Relaxed structures: InNbO4

In InNbO4, one In atom in 4 was replaced by Mn, Zr or Ag. All runs used one cell of 24 atoms, in which the atoms and the lattice relaxed.

Mn substituting for In in InNbO4 (P2/c), 1 in 4, spin-polarized, relaxed in r2SCAN:
24
Lattice="-4.6977 0 -5.0874 4.9211 0 -5.1079 4.8094 -5.7756 -0.0102" pbc="T T T"
Nb 2.6 -3.912 -8.926
In 0.217 -1.031 -8.85
O 3.905 -4.986 -7.993
O 3.595 -2.273 -7.994
O 1.506 -3.474 -7.365
O 1.316 -0.672 -7.079
Mn 4.949 -4.776 -6.382
Nb 2.579 -1.875 -6.363
O -1.037 -0.672 -5.665
O 3.575 -3.547 -5.457
O 3.77 -0.672 -5.533
O -1.226 -3.474 -5.379
O 5.993 -4.986 -4.771
O 1.472 -2.318 -4.783
O 6.303 -2.273 -4.77
O 1.256 -5.123 -4.604
In 0.062 -1.031 -3.894
Nb 2.489 -3.929 -3.828
O 3.721 -5.123 -3.052
O 3.505 -2.318 -2.874
O 1.402 -3.547 -2.2
O 1.207 -0.672 -2.124
In 4.837 -4.744 -1.285
Nb 2.398 -1.875 -1.293

Mn substituting for In in InNbO4 (P2/c), 1 in 4, spin-polarized, relaxed in PBEsol:
24
Lattice="-4.6851 0 -5.0781 4.9028 0 -5.0937 4.794 -5.7664 -0.0078" pbc="T T T"
Nb 2.587 -3.902 -8.904
In 0.215 -1.025 -8.822
O 3.892 -4.966 -7.963
O 3.576 -2.271 -7.981
O 1.496 -3.463 -7.343
O 1.307 -0.664 -7.047
Mn 4.93 -4.769 -6.365
Nb 2.568 -1.883 -6.347
O -1.035 -0.664 -5.667
O 3.565 -3.548 -5.453
O 3.752 -0.675 -5.513
O -1.224 -3.463 -5.372
O 5.968 -4.966 -4.767
O 1.464 -2.323 -4.767
O 6.284 -2.271 -4.75
O 1.251 -5.116 -4.591
In 0.057 -1.025 -3.893
Nb 2.479 -3.913 -3.818
O 3.706 -5.116 -3.046
O 3.493 -2.323 -2.87
O 1.393 -3.548 -2.184
O 1.205 -0.675 -2.124
In 4.821 -4.743 -1.279
Nb 2.389 -1.883 -1.289

Zr substituting for In in InNbO4 (P2/c), 1 in 4, spin-polarized, relaxed in r2SCAN:
24
Lattice="-4.7618 0 -5.1452 5.008 0 -5.1841 4.8849 -5.769 -0.0194" pbc="T T T"
In 0.218 -1.069 -9.059
Nb 2.658 -3.895 -9.048
O 3.936 -5.082 -8.224
O 3.675 -2.308 -8.056
O 1.549 -3.462 -7.451
O 1.307 -0.633 -7.22
Zr 5.039 -4.668 -6.475
Nb 2.556 -1.848 -6.462
O 3.832 -0.688 -5.699
O -1 -0.633 -5.691
O -1.241 -3.462 -5.46
O 3.666 -3.514 -5.5
O 1.517 -2.301 -4.85
O 6.402 -2.308 -4.895
O 1.292 -5.101 -4.671
O 6.142 -5.082 -4.726
Nb 2.535 -3.923 -3.883
In 0.09 -1.069 -3.853
O 3.777 -5.101 -3.095
O 3.552 -2.301 -2.916
O 1.403 -3.514 -2.266
O 1.237 -0.688 -2.067
In 4.916 -4.729 -1.311
Nb 2.514 -1.848 -1.304

Zr substituting for In in InNbO4 (P2/c), 1 in 4, spin-polarized, relaxed in PBEsol:
24
Lattice="-4.7513 0 -5.1298 5.0038 0 -5.1749 4.8776 -5.7631 -0.0226" pbc="T T T"
Nb 2.66 -3.885 -9.028
In 0.226 -1.068 -9.037
O 3.932 -5.069 -8.206
O 3.667 -2.309 -8.041
O 1.549 -3.455 -7.436
O 1.308 -0.63 -7.19
Zr 5.035 -4.666 -6.463
Nb 2.553 -1.857 -6.448
O 3.827 -0.69 -5.696
O -0.992 -0.63 -5.691
O 3.665 -3.51 -5.493
O -1.233 -3.455 -5.445
O 6.403 -2.309 -4.885
O 1.52 -2.305 -4.836
O 1.297 -5.092 -4.659
O 6.139 -5.069 -4.72
Nb 2.533 -3.908 -3.876
In 0.09 -1.068 -3.844
O 3.77 -5.092 -3.092
O 3.547 -2.305 -2.915
O 1.402 -3.51 -2.258
O 1.24 -0.69 -2.055
In 4.909 -4.729 -1.311
Nb 2.514 -1.857 -1.303

Ag substituting for In in InNbO4 (P2/c), 1 in 4, spin-polarized, relaxed in r2SCAN:
24
Lattice="-4.7604 0 -5.1757 4.9295 0 -5.1435 4.845 -5.8041 0.0161" pbc="T T T"
Nb 2.57 -3.918 -9.021
In 0.14 -1.037 -9.018
O 3.808 -5.111 -8.248
O 3.599 -2.291 -8.057
O 1.502 -3.487 -7.415
O 1.299 -0.703 -7.241
Ag 4.951 -4.845 -6.433
Nb 2.558 -1.879 -6.437
O -1.088 -0.703 -5.658
O 3.778 -0.68 -5.649
O -1.291 -3.487 -5.484
O 3.554 -3.49 -5.471
O 1.471 -2.307 -4.837
O 6.303 -2.291 -4.81
O 1.239 -5.112 -4.652
O 6.093 -5.111 -4.619
Nb 2.486 -3.947 -3.862
In 0.071 -1.037 -3.881
O 3.733 -5.112 -3.071
O 3.501 -2.307 -2.886
O 1.418 -3.49 -2.253
O 1.194 -0.68 -2.074
In 4.866 -4.745 -1.274
Nb 2.414 -1.879 -1.287

Ag substituting for In in InNbO4 (P2/c), 1 in 4, spin-polarized, relaxed in PBEsol:
24
Lattice="-4.748 0 -5.1653 4.9161 0 -5.1327 4.8321 -5.8007 0.0163" pbc="T T T"
Nb 2.563 -3.909 -9.003
In 0.141 -1.032 -8.997
O 3.798 -5.102 -8.228
O 3.586 -2.292 -8.044
O 1.498 -3.48 -7.396
O 1.295 -0.704 -7.217
Ag 4.937 -4.847 -6.42
Nb 2.552 -1.889 -6.422
O -1.085 -0.704 -5.655
O 3.767 -0.681 -5.638
O -1.287 -3.48 -5.476
O 3.542 -3.489 -5.466
O 1.467 -2.311 -4.821
O 6.288 -2.292 -4.795
O 1.236 -5.107 -4.64
O 6.076 -5.102 -4.611
Nb 2.479 -3.933 -3.854
In 0.069 -1.032 -3.875
O 3.723 -5.107 -3.067
O 3.491 -2.311 -2.886
O 1.416 -3.489 -2.241
O 1.192 -0.681 -2.07
In 4.853 -4.746 -1.271
Nb 2.406 -1.889 -1.286
